Relaxed structures: MnNi2Sb

In MnNi2Sb, one Ni atom in 16 was replaced by Al or Pd. All runs used one cell of 32 atoms, in which the atoms and the lattice relaxed.

Al substituting for Ni in MnNi2Sb (Fm-3m), 1 in 16, spin-polarized, relaxed in PBEsol (VASP):
{"group": "F-43m", "cell": {"a": 12.008}, "sites": [["Al", "4a", 0, 0, 0], ["Mn", "16e", 0.1225, 0.1225, 0.6225], ["Mn", "16e", 0.1271, 0.1271, 0.1271], ["Ni", "4b", 0, 0, 0.5], ["Ni", "4c", 0.25, 0.25, 0.25], ["Ni", "4d", 0.25, 0.25, 0.75], ["Ni", "24f", 0, 0, 0.2355], ["Ni", "24g", 0.0056, 0.25, 0.25], ["Sb", "16e", 0.1231, 0.1231, 0.3769], ["Sb", "16e", 0.1321, 0.1321, 0.8679]]}

Pd substituting for Ni in MnNi2Sb (Fm-3m), 1 in 16, spin-polarized, relaxed in PBEsol (VASP):
{"group": "F-43m", "cell": {"a": 11.992}, "sites": [["Mn", "16e", 0.1245, 0.1245, 0.6245], ["Mn", "16e", 0.1281, 0.1281, 0.1281], ["Ni", "4b", 0, 0, 0.5], ["Ni", "4c", 0.25, 0.25, 0.25], ["Ni", "4d", 0.25, 0.25, 0.75], ["Ni", "24f", 0, 0, 0.2487], ["Ni", "24g", 0.001, 0.25, 0.25], ["Pd", "4a", 0, 0, 0], ["Sb", "16e", 0.1243, 0.1243, 0.3757], ["Sb", "16e", 0.1282, 0.1282, 0.8718]]}
